Relaxed structures: RbBeCl3

In RbBeCl3, one Rb atom in 6 was replaced by K or Ba. All runs used one cell of 30 atoms, in which the atoms and the lattice relaxed.

RbBeCl3 (C2/m), relaxed in HSE06:
{"group": "C2/m", "cell": {"a": 11.388, "b": 8.877, "c": 5.472, "beta": 93.87}, "sites": [["Be", "4g", 0, 0.3449, 0], ["Cl", "4i", 0.094, 0.5, 0.8075], ["Cl", "8j", 0.1073, 0.2214, 0.2178], ["Rb", "4i", 0.1771, 0, 0.7351]]}

RbBeCl3 (C2/m), relaxed in PBEsol:
{"group": "C2/m", "cell": {"a": 11.008, "b": 8.762, "c": 5.335, "beta": 92.75}, "sites": [["Be", "4g", 0, 0.344, 0], ["Cl", "4i", 0.0986, 0.5, 0.8008], ["Cl", "8j", 0.1089, 0.2188, 0.2223], ["Rb", "4i", 0.1766, 0, 0.7334]]}

RbBeCl3 (C2/m), relaxed in r2SCAN:
{"group": "C2/m", "cell": {"a": 11.046, "b": 8.86, "c": 5.346, "beta": 91.8}, "sites": [["Be", "4g", 0, 0.3439, 0], ["Cl", "4i", 0.0995, 0.5, 0.7997], ["Cl", "8j", 0.1075, 0.22, 0.2211], ["Rb", "4i", 0.1775, 0, 0.7267]]}

RbBeCl3 (C2/m), relaxed in r2SCAN+D4:
{"group": "C2/m", "cell": {"a": 10.933, "b": 8.833, "c": 5.29, "beta": 91.4}, "sites": [["Be", "4g", 0, 0.3438, 0], ["Cl", "4i", 0.1007, 0.5, 0.7965], ["Cl", "8j", 0.1081, 0.2197, 0.2226], ["Rb", "4i", 0.1775, 0, 0.7254]]}

RbBeCl3 (C2/m), relaxed in HISS:
{"group": "C2/m", "cell": {"a": 11.27, "b": 8.842, "c": 5.406, "beta": 93.35}, "sites": [["Be", "4g", 0, 0.3443, 0], ["Cl", "4i", 0.0952, 0.5, 0.8053], ["Cl", "8j", 0.1076, 0.2208, 0.2185], ["Rb", "4i", 0.1779, 0, 0.7334]]}

K substituting for Rb in RbBeCl3 (C2/m), 1 in 6, relaxed in HSE06:
30
Lattice="0 8.8573 0 -6.098 -4.4287 5.3986 10.9669 0 5.464" pbc="T T T"
Be 0.006 3.049 0.045
Be 0.006 5.809 0.045
Cl -1.155 4.429 1.069
Cl 1.13 1.952 1.25
Cl 1.13 6.906 1.25
Rb -3.999 4.429 4.006
Rb 7.45 4.429 3.987
K 1.772 0 4.06
Cl -1.575 -1.974 4.221
Cl -1.575 1.974 4.221
Cl 4.096 2.424 4.216
Cl 4.096 6.433 4.216
Cl 0.739 4.429 4.34
Cl -4.94 0 4.402
Cl 6.425 0 4.397
Be 5.259 -1.374 5.424
Be 5.259 1.374 5.424
Be -0.4 3.053 5.391
Be -0.4 5.805 5.391
Cl 0.755 -1.929 6.546
Cl 4.123 0 6.488
Cl 0.755 1.929 6.546
Cl -1.511 4.429 6.473
Cl 6.379 2.497 6.603
Cl 6.379 6.361 6.603
Rb -2.523 0 6.849
Rb 3.171 4.429 6.844
Rb 8.838 0 6.917
Cl 3.755 -2.476 9.696
Cl 3.755 2.476 9.696

K substituting for Rb in RbBeCl3 (C2/m), 1 in 6, relaxed in PBEsol:
30
Lattice="0 8.7443 0 -5.8491 -4.3721 5.2161 10.6536 0 5.4327" pbc="T T T"
Be 0.007 3.002 0.046
Be 0.007 5.742 0.046
Cl -1.157 4.372 1.071
Cl 1.123 1.905 1.255
Cl 1.123 6.839 1.255
Rb -3.838 4.372 3.865
K 1.732 0 3.955
Rb 7.228 4.372 3.956
Cl -1.501 -1.926 4.081
Cl -1.501 1.926 4.081
Cl 3.987 2.419 4.131
Cl 3.987 6.325 4.131
Cl -4.69 0 4.218
Cl 0.803 4.372 4.212
Cl 6.305 0 4.314
Be 5.137 -1.363 5.343
Be 5.137 1.363 5.343
Be -0.34 3.007 5.26
Be -0.34 5.738 5.26
Cl -1.458 4.372 6.339
Cl 0.802 -1.883 6.423
Cl 3.996 0 6.404
Cl 0.802 1.883 6.423
Cl 6.249 2.482 6.532
Cl 6.249 6.262 6.532
Rb -2.368 0 6.667
Rb 3.127 4.372 6.72
Rb 8.605 0 6.835
Cl 3.7 -2.466 9.477
Cl 3.7 2.466 9.477

K substituting for Rb in RbBeCl3 (C2/m), 1 in 6, relaxed in r2SCAN:
30
Lattice="0 8.84 0 -5.8222 -4.42 5.1797 10.7328 0 5.5384" pbc="T T T"
Be 0.008 3.034 0.048
Be 0.008 5.806 0.048
Cl -1.161 4.42 1.073
Cl 1.124 1.933 1.262
Cl 1.124 6.907 1.262
Rb -3.803 4.42 3.804
K 1.78 0 3.937
Rb 7.292 4.42 3.994
Cl -1.453 -1.956 4.085
Cl -1.453 1.956 4.085
Cl -4.656 0 4.184
Cl 4.051 2.436 4.182
Cl 0.855 4.42 4.227
Cl 4.051 6.404 4.182
Cl 6.374 0 4.372
Be -0.297 3.038 5.272
Be -0.297 5.802 5.272
Be 5.199 -1.379 5.4
Be 5.199 1.379 5.4
Cl -1.423 4.42 6.349
Cl 0.843 -1.911 6.442
Cl 0.843 1.911 6.442
Cl 4.051 0 6.459
Cl 6.31 2.498 6.596
Cl 6.31 6.342 6.596
Rb -2.33 0 6.697
Rb 3.177 4.42 6.803
Rb 8.674 0 6.959
Cl 3.807 -2.482 9.542
Cl 3.807 2.482 9.542

K substituting for Rb in RbBeCl3 (C2/m), 1 in 6, relaxed in r2SCAN+D4:
30
Lattice="0 8.8128 0 -5.7428 -4.4064 5.1095 10.6367 0 5.5202" pbc="T T T"
Be 0.008 3.023 0.048
Be 0.008 5.79 0.048
Cl -1.159 4.406 1.074
Cl 1.122 1.924 1.262
Cl 1.122 6.889 1.262
Rb -3.752 4.406 3.747
K 1.773 0 3.889
Cl -1.431 -1.947 4.033
Cl -1.431 1.947 4.033
Rb 7.223 4.406 3.974
Cl -4.579 0 4.112
Cl 4.019 2.432 4.147
Cl 4.019 6.381 4.147
Cl 0.873 4.406 4.175
Cl 6.337 0 4.334
Be -0.277 3.027 5.22
Be -0.277 5.785 5.22
Be 5.163 -1.375 5.365
Be 5.163 1.375 5.365
Cl -1.402 4.406 6.298
Cl 0.86 -1.902 6.388
Cl 4.018 0 6.424
Cl 0.86 1.902 6.388
Rb -2.28 0 6.629
Cl 6.272 2.491 6.562
Cl 6.272 6.321 6.562
Rb 3.165 4.406 6.756
Rb 8.604 0 6.926
Cl 3.793 -2.477 9.453
Cl 3.793 2.477 9.453

K substituting for Rb in RbBeCl3 (C2/m), 1 in 6, relaxed in HISS:
30
Lattice="0 8.8218 0 -6.0194 -4.4109 5.3105 10.8856 0 5.4428" pbc="T T T"
Be 0.007 3.031 0.045
Be 0.007 5.791 0.045
Cl -1.151 4.411 1.064
Cl 1.129 1.939 1.244
Cl 1.129 6.883 1.244
Rb -3.938 4.411 3.935
K 1.783 0 4.001
Rb 7.407 4.411 3.962
Cl -1.553 -1.961 4.163
Cl -1.553 1.961 4.163
Cl 4.072 2.422 4.181
Cl 4.072 6.4 4.181
Cl -4.865 0 4.318
Cl 0.756 4.411 4.279
Cl 6.394 0 4.358
Be -0.377 3.035 5.326
Be -0.377 5.787 5.326
Be 5.233 -1.374 5.381
Be 5.233 1.374 5.381
Cl 4.103 0 6.441
Cl -1.483 4.411 6.404
Cl 0.777 -1.915 6.473
Cl 0.777 1.915 6.473
Cl 6.353 2.492 6.554
Cl 6.353 6.33 6.554
Rb -2.482 0 6.764
Rb 3.155 4.411 6.783
Rb 8.769 0 6.877
Cl 3.754 -2.472 9.592
Cl 3.754 2.472 9.592

Ba substituting for Rb in RbBeCl3 (C2/m), 1 in 6, spin-polarized, relaxed in HSE06:
30
Lattice="0 8.7881 0 -6.0426 -4.3941 5.3407 11.0483 0 5.6236" pbc="T T T"
Be 0.045 3.009 0.055
Be 0.045 5.779 0.055
Cl -1.084 4.394 1.118
Cl 1.2 1.899 1.217
Cl 1.2 6.89 1.217
Rb -3.828 4.394 3.913
Ba 1.382 0 4.1
Rb 7.631 4.394 4.094
Cl -1.378 -1.833 4.16
Cl -1.378 1.833 4.16
Cl 3.998 2.282 4.343
Cl 0.958 4.394 4.349
Cl 3.998 6.506 4.343
Cl -4.854 0 4.351
Cl 6.439 0 4.496
Be -0.177 2.959 5.296
Be -0.177 5.829 5.296
Be 5.267 -1.356 5.533
Be 5.267 1.356 5.533
Cl -1.393 4.394 6.285
Cl 6.397 2.542 6.647
Cl 6.397 6.246 6.647
Cl 0.77 -1.873 6.687
Cl 4.228 0 6.708
Cl 0.77 1.873 6.687
Rb 3.241 4.394 6.938
Rb -2.48 0 6.977
Rb 8.754 0 7.019
Cl 3.898 -2.463 9.826
Cl 3.898 2.463 9.826

Ba substituting for Rb in RbBeCl3 (C2/m), 1 in 6, spin-polarized, relaxed in PBEsol:
30
Lattice="0 8.7038 0 -5.8623 -4.3519 5.1543 10.797 0 5.5139" pbc="T T T"
Be 0.085 2.97 0.099
Be 0.085 5.734 0.099
Cl -1.067 4.352 1.135
Cl 1.254 1.89 1.276
Cl 1.254 6.814 1.276
Rb -3.768 4.352 3.786
Cl -1.344 -1.801 3.998
Ba 1.367 0 3.968
Cl -1.344 1.801 3.998
Rb 7.595 4.352 3.988
Cl -4.644 0 4.197
Cl 3.796 2.22 4.193
Cl 0.974 4.352 4.194
Cl 3.796 6.484 4.193
Cl 6.295 0 4.303
Be -0.168 2.934 5.146
Be -0.168 5.77 5.146
Be 5.132 -1.348 5.354
Be 5.132 1.348 5.354
Cl -1.378 4.352 6.14
Cl 6.26 2.561 6.434
Cl 6.26 6.143 6.434
Cl 0.788 -1.832 6.518
Cl 0.788 1.832 6.518
Cl 4.147 0 6.582
Rb 3.195 4.352 6.745
Rb -2.307 0 6.753
Rb 8.478 0 6.87
Cl 3.898 -2.49 9.571
Cl 3.898 2.49 9.571

Ba substituting for Rb in RbBeCl3 (C2/m), 1 in 6, spin-polarized, relaxed in r2SCAN:
30
Lattice="0 8.768 0 -5.793 -4.384 5.1736 10.7994 0 5.6825" pbc="T T T"
Be 0.018 2.995 0.033
Be 0.018 5.773 0.033
Cl -1.123 4.384 1.096
Cl 1.151 1.878 1.218
Cl 1.151 6.89 1.218
Rb -3.658 4.384 3.762
Ba 1.464 0 4.023
Cl -1.324 -1.825 4.083
Cl -1.324 1.825 4.083
Rb 7.382 4.384 4.121
Cl -4.614 0 4.174
Cl 4.015 2.338 4.306
Cl 1.017 4.384 4.254
Cl 4.015 6.43 4.306
Cl 6.406 0 4.488
Be -0.103 2.94 5.212
Be -0.103 5.828 5.212
Be 5.226 -1.365 5.521
Be 5.226 1.365 5.521
Cl -1.322 4.384 6.231
Cl 0.843 -1.861 6.614
Cl 4.122 0 6.642
Cl 0.843 1.861 6.614
Cl 6.334 2.516 6.693
Cl 6.334 6.252 6.693
Rb -2.328 0 6.825
Rb 3.206 4.384 6.917
Rb 8.642 0 7.059
Cl 3.889 -2.462 9.675
Cl 3.889 2.462 9.675

Ba substituting for Rb in RbBeCl3 (C2/m), 1 in 6, spin-polarized, relaxed in r2SCAN+D4:
30
Lattice="0 8.7423 0 -5.7146 -4.3712 5.1065 10.7029 0 5.6647" pbc="T T T"
Be 0.018 2.987 0.026
Be 0.018 5.755 0.026
Cl -1.124 4.371 1.089
Cl 1.147 1.874 1.216
Cl 1.147 6.868 1.216
Rb -3.614 4.371 3.709
Cl -1.309 -1.821 4.039
Ba 1.475 0 3.977
Cl -1.309 1.821 4.039
Cl -4.536 0 4.1
Rb 7.304 4.371 4.106
Cl 1.02 4.371 4.205
Cl 3.991 2.339 4.27
Cl 3.991 6.403 4.27
Cl 6.371 0 4.45
Be -0.093 2.932 5.169
Be -0.093 5.81 5.169
Be 5.194 -1.362 5.487
Be 5.194 1.362 5.487
Cl -1.308 4.371 6.197
Cl 0.858 -1.855 6.565
Cl 4.087 0 6.605
Cl 0.858 1.855 6.565
Cl 6.3 2.506 6.663
Cl 6.3 6.236 6.663
Rb -2.274 0 6.757
Rb 3.188 4.371 6.873
Rb 8.581 0 7.028
Cl 3.876 -2.457 9.583
Cl 3.876 2.457 9.583
